Magnetic moments of Mg2Ni2Ta2O9 (P-3c1)

The starting structure is Materials Project mp-1222197.

Method
VASP relaxed the atoms and the lattice in PBE+U, with PBE PAW potentials (O, Mg, Ni_pv, Ta_pv), a 520 eV cutoff, Gaussian smearing of 0.05 eV, U = 6.2 eV on Ni d and 5×5×2 k-points along the computed cell's own vectors. r2SCAN was run once at that geometry, with no U, from the same starting spins. The spins are collinear and spin–orbit coupling is left out, so no moment has an orbital part. An atom's moment is the part within a sphere round it, so the atoms' moments needn't add up to the cell's. In a test, such moments on V to Ni lay typically 0.2 to 0.4 μB from measured ordered moments. In a test, a search of spin orders like the one below ended with antiparallel spins for three in four known antiferromagnets, and with parallel ones for seven in eight ferromagnets.

Computing times, on virtual CPUs of a shared server
Method | k-points | Work | Runs | Total CPU time
PBE+U (VASP) | 5×5×2 | 1 cell of 30 atoms, relaxed | 6 | 2.5 h
r2SCAN (VASP) | 5×5×2 | 1 cell of 30 atoms, fixed geometry | 1 | 56 min
A total includes any relaxation, mostly from another method's geometry, and further runs for band edges, spin states, other properties or references, whose cells and meshes can differ.

The PBE+U formation energy is against the pure elements, each relaxed by the same method but with no U on Ni. It includes the fitted corrections of Wang et al. (2021) that the Materials Project uses: −0.687 eV for each O and −2.541 eV for each Ni. In a test on known compounds, such values lay typically 0.05 eV per atom from measured enthalpies, and over 0.18 in one case of ten. It doesn't show whether the crystal is stable against other compounds.

Structure
The crystal is trigonal (P-3c1). Its 30-atom cell in fractional coordinates:
a, b, c = 5.19, 5.19, 14.097 Å; α, β, γ = 90°, 90°, 120°
O 0.3469 0.0261 0.4154
O 0.6793 0.6531 0.4154
O 0.9739 0.3207 0.4154
O 0.6793 0.0261 0.9154
O 0.3469 0.3207 0.9154
O 0.9739 0.6531 0.9154
O 0.6531 0.9739 0.5846
O 0.3207 0.3469 0.5846
O 0.0261 0.6793 0.5846
O 0.3207 0.9739 0.0846
O 0.6531 0.6793 0.0846
O 0.0261 0.3469 0.0846
O 0.2885 0.2885 0.25
O 0 0.7115 0.25
O 0.7115 0 0.25
O 0 0.2885 0.75
O 0.2885 0 0.75
O 0.7115 0.7115 0.75
Mg 0.3333 0.6667 0.1912
Mg 0.3333 0.6667 0.6912
Mg 0.6667 0.3333 0.8088
Mg 0.6667 0.3333 0.3088
Ni 0.3333 0.6667 0.4875
Ni 0.3333 0.6667 0.9875
Ni 0.6667 0.3333 0.5125
Ni 0.6667 0.3333 0.0125
Ta 0 0 0.1424
Ta 0 0 0.6424
Ta 0 0 0.8576
Ta 0 0 0.3576

Spin moments in μB, in the same order of atoms:
PBE+U: 0.00 0.00 0.00 0.00 0.00 0.00 0.00 0.00 0.00 0.00 0.00 0.00 0.00 0.00 0.00 0.00 0.00 0.00 0.00 0.00 0.00 0.00 1.80 −1.80 −1.80 1.80 0.00 0.00 0.00 0.00
r2SCAN: 0.00 0.00 0.00 0.00 0.00 0.00 0.00 0.00 0.00 0.00 0.00 0.00 0.00 0.00 0.00 0.00 0.00 0.00 0.00 0.00 0.00 0.00 1.69 −1.69 −1.69 1.69 −0.01 0.01 0.01 −0.01

Results
Net spin moment of the 30-atom cell: PBE+U gives 0.00 μB, r2SCAN gives 0.00 μB
Formation energy: PBE+U gives −2.747 eV/atom
Volume: PBE+U gives 10.96 Å³ per atom

In PBE+U the state given has antiparallel spins that cancel, and a gap at the computed k-points. Its spins started with sizes of 3 μB on Ni. The crystal was first relaxed from a start with parallel spins, and two other patterns of signs were then tried at that geometry. The lower lay 3 meV per atom of Ni below the first state, so it was relaxed in its turn and is the one given. The first had parallel spins, with a net moment of 8.00 μB for this cell. So small a difference leaves the true order open. The relaxation kept the symmetry of the atoms and their starting spins. Any distortions of under 0.02 Å were then averaged out.